Relaxed structures: MnF3

In MnF3, the spins of the Mn atoms were started parallel, alternating in sign from one plane of Mn to the next, or absent. The atoms, the lattice and the sizes of the moments relaxed in each state.

MnF3 (Pm-3m), spins ferromagnetic, unstable to distortion according to a learned potential, relaxed in PBEsol (GPAW):
{"group": "Pm-3m", "cell": {"a": 3.842}, "sites": [["F", "3d", 0, 0, 0.5], ["Mn", "1a", 0, 0, 0]]}

MnF3 (started in Pm-3m), spins alternating (001) planes, relaxed in PBEsol (GPAW):
{"group": "P4/mmm", "cell": {"a": 3.844, "c": 3.829}, "sites": [["F", "1b", 0, 0, 0.5], ["F", "2f", 0, 0.5, 0], ["Mn", "1a", 0, 0, 0]]}

MnF3 (started in Pm-3m), spins alternating (110) planes, relaxed in PBEsol (GPAW):
{"group": "P4/mmm", "cell": {"a": 3.833, "c": 3.844}, "sites": [["F", "1b", 0, 0, 0.5], ["F", "2f", 0, 0.5, 0], ["Mn", "1a", 0, 0, 0]]}

MnF3 (Pm-3m), spins alternating (111) planes, relaxed in PBEsol (GPAW):
{"group": "Pm-3m", "cell": {"a": 3.833}, "sites": [["F", "3d", 0, 0, 0.5], ["Mn", "1a", 0, 0, 0]]}

MnF3 (Pm-3m), no spin, relaxed in PBEsol (GPAW):
{"group": "Pm-3m", "cell": {"a": 3.717}, "sites": [["F", "3d", 0, 0, 0.5], ["Mn", "1a", 0, 0, 0]]}
